Relaxed structures: Zn6S5Se

One point defect at a time was put into Zn6S5Se: Zn vacancy (site 4 of 6); Se interstitial. The perfect cell has 36 atoms. Its lattice was held, and the atoms relaxed.

Zn6S5Se (P3m1), relaxed in PBE+D3(BJ) (SIESTA):
{"group": "P3m1", "cell": {"a": 3.863, "c": 19.0}, "sites": [["S", "1a", 0, 0, 0.5443], ["S", "1b", "1/3", "2/3", 0.3798], ["S", "1b", "1/3", "2/3", 0.8722], ["S", "1c", "2/3", "1/3", 0.0366], ["S", "1c", "2/3", "1/3", 0.7082], ["Se", "1a", 0, 0, 0.2099], ["Zn", "1a", 0, 0, 0.3398], ["Zn", "1a", 0, 0, 0.668], ["Zn", "1b", "1/3", "2/3", 0.5037], ["Zn", "1b", "1/3", "2/3", 0.996], ["Zn", "1c", "2/3", "1/3", 0.1596], ["Zn", "1c", "2/3", "1/3", 0.832]]}

A neutral Zn vacancy (site 4 of 6) in Zn6S5Se (P3m1), 36-atom cell, spin-polarized, relaxed in PBE (VASP):
{"group": "P31m", "cell": {"a": 6.727, "c": 19.059}, "sites": [["S", "1a", 0, 0, 0.0353], ["S", "1a", 0, 0, 0.711], ["S", "2b", "1/3", "2/3", 0.0363], ["S", "2b", "1/3", "2/3", 0.7082], ["S", "3c", 0, 0.3334, 0.5449], ["S", "3c", 0, 0.6644, 0.8708], ["S", "3c", 0, 0.6665, 0.38], ["Se", "3c", 0, 0.3328, 0.2094], ["Zn", "1a", 0, 0, 0.1569], ["Zn", "2b", "1/3", "2/3", 0.158], ["Zn", "2b", "1/3", "2/3", 0.833], ["Zn", "3c", 0, 0.3255, 0.6713], ["Zn", "3c", 0, 0.3331, 0.3407], ["Zn", "3c", 0, 0.6655, 0.9916], ["Zn", "3c", 0, 0.6671, 0.5058]]}

A neutral Zn vacancy (site 4 of 6) in Zn6S5Se (P3m1), 36-atom cell, spin-polarized, relaxed in PBE+D3(BJ) (SIESTA):
{"group": "P31m", "cell": {"a": 6.691, "c": 19.0}, "sites": [["S", "1a", 0, 0, 0.0357], ["S", "1a", 0, 0, 0.7165], ["S", "2b", "1/3", "2/3", 0.0336], ["S", "2b", "1/3", "2/3", 0.7086], ["S", "3c", 0, 0.3326, 0.5464], ["S", "3c", 0, 0.6668, 0.3811], ["S", "3c", 0, 0.6821, 0.8678], ["Se", "3c", 0, 0.3343, 0.2098], ["Zn", "1a", 0, 0, 0.1573], ["Zn", "2b", "1/3", "2/3", 0.1556], ["Zn", "2b", "1/3", "2/3", 0.834], ["Zn", "3c", 0, 0.3251, 0.6724], ["Zn", "3c", 0, 0.3337, 0.3413], ["Zn", "3c", 0, 0.6667, 0.5065], ["Zn", "3c", 0, 0.6687, 0.9897]]}

A neutral Se interstitial in Zn6S5Se (P3m1), 36-atom cell, relaxed in PBE (VASP):
37
Lattice="-5.8254 -3.3633 0 0 6.7266 0 0 0 -19.059" pbc="T T T"
Zn -2.042 -1.167 -19.016
Zn -3.978 2.234 -18.984
S -0.242 1.351 -17.199
Se -4.671 -0.357 -16.777
S -3.667 2.498 -16.594
S -1.655 5.575 -16.63
Zn -2.01 1.097 -15.793
Zn -5.579 1.531 -15.641
Zn -3.457 4.582 -15.617
S -1.843 1.202 -13.466
S -5.724 1.227 -13.359
S -3.778 -2.161 -13.346
Zn -3.774 0.099 -12.653
Zn -1.841 3.429 -12.655
Zn -5.751 -3.27 -12.641
S -5.782 -3.304 -10.313
S -3.832 0.056 -10.317
S -1.889 3.408 -10.322
Zn -5.78 -1.07 -9.567
Zn -1.899 -1.075 -9.569
Zn -3.841 2.295 -9.568
S -1.945 -1.104 -7.23
S -3.886 2.263 -7.229
S -0.011 2.25 -7.236
Zn -3.902 0.013 -6.513
Zn -0.005 0.01 -6.477
Zn -1.943 3.382 -6.488
Se -3.998 -0.051 -4.074
Se -0.059 -0.022 -4.025
Se -1.978 3.333 -4.04
Zn -2.067 1.062 -3.2
Zn -3.914 4.441 -3.127
Zn -0.062 4.478 -3.078
S -2.181 1.016 -0.886
S -3.952 4.436 -0.809
S -0.096 4.449 -0.744
Zn -0.212 2.133 -0.334

A neutral Se interstitial in Zn6S5Se (P3m1), 36-atom cell, relaxed in PBE+D3(BJ) (SIESTA):
37
Lattice="-5.7947 -3.3456 0 0 6.6912 0 0 0 -18.9998" pbc="T T T"
Zn -2.075 -1.155 -18.93
Zn -4.008 2.232 -18.896
S -0.131 1.226 -17.104
Se -4.597 -0.291 -16.863
S -1.594 5.518 -16.572
S -3.561 2.498 -16.545
Zn -1.95 1.072 -15.747
Zn -5.475 1.535 -15.57
Zn -3.462 4.605 -15.585
S -1.832 1.187 -13.427
S -3.778 -2.142 -13.322
S -5.69 1.201 -13.313
Zn -5.723 -3.265 -12.611
Zn -3.744 0.097 -12.603
Zn -1.848 3.408 -12.638
S -5.753 -3.287 -10.289
S -3.809 0.057 -10.279
S -1.883 3.393 -10.308
Zn -5.753 -1.062 -9.547
Zn -1.883 -1.073 -9.536
Zn -3.82 2.291 -9.54
S -1.936 -1.097 -7.209
S -0.017 2.239 -7.224
S -3.868 2.258 -7.211
Zn -3.885 0.017 -6.51
Zn -0.006 0.015 -6.455
Zn -1.932 3.367 -6.467
Se -4.001 -0.043 -4.072
Se -0.084 -0.02 -4.011
Se -1.982 3.312 -4.027
Zn -2.082 1.055 -3.155
Zn -3.912 4.424 -3.116
Zn -0.081 4.458 -3.04
S -3.958 -2.28 -0.809
S -2.21 1.019 -0.848
S -0.139 4.432 -0.723
Zn -0.241 2.112 -0.309
